Orthorhombic Ti3S from first principles

The starting structure is a calculated one from the Alexandria database (agm005543213).

Structure relaxed by r2SCAN in our DFT code. Relaxed separately: the hybrid HSE06 (our DFT code), PBEsol (our DFT code) and the machine-learned potential PET-OMAD-S.

Computing times, on virtual CPUs of a shared AMD EPYC server
Method | k-points | One run
r2SCAN (our DFT code) | 12×12×5 | 84 s on 1 CPU
r2SCAN (VASP) | 12×12×5 | not given
PBEsol (our DFT code) | 12×12×5 | 52 s on 1 CPU
MS-B86bl (VASP) | 12×12×5 | not given
r2SCAN+SOC (our DFT code) | 12×12×5 | 70 s on 4 CPUs
HSE06 (our DFT code) | 11×11×5 | 77 s on 8 CPUs
PET-OMAD-S | n/a | under 1 s on 1 CPU
One run is the wall time to compute the 8-atom cell from scratch, at fixed geometry with those k-points, plus any analysis of its bands, orbitals and charges, which differs between methods.

The formation energy's elemental references include the S8 molecule. HSE06 tends to make a metal's bands too wide and its moments too large, so a GGA is often nearer to measurement. The density of states is a broadened average over interpolated bands, and can be 20% or more from the value at the Fermi level itself.

data_Ti3S
_symmetry_space_group_name_H-M 'Cmcm'
_symmetry_Int_Tables_number 63
_cell_length_a 3.342
_cell_length_b 9.343
_cell_length_c 7.687
_cell_angle_alpha 90
_cell_angle_beta 90
_cell_angle_gamma 90
loop_
_atom_site_label
_atom_site_fract_x
_atom_site_fract_y
_atom_site_fract_z
S1 0 0.2345 0.25
Ti1 0 0.0552 0.75
Ti2 0 0.6395 0.0452

Property | Method and value
Formation energy (eV/atom) | r2SCAN gives −0.943, HSE06 gives −0.934, PBEsol gives −0.955, PET-OMAD-S gives −0.952
Volume per atom (Å³) | r2SCAN gives 15.00, HSE06 gives 14.79, PBEsol gives 14.55, PET-OMAD-S gives 14.64
Bulk modulus (GPa) | PET-OMAD-S gives 131
Density of states within 0.4 eV of E_F (states/eV per atom) | r2SCAN gives 0.74, HSE06 gives 0.47, PBEsol gives 0.83

It has no band gap in r2SCAN, and the states at the Fermi level are mainly Ti d. It has none in HSE06 either.

At 0 K, PET-OMAD-S finds no imaginary vibration in a supercell of 64 atoms.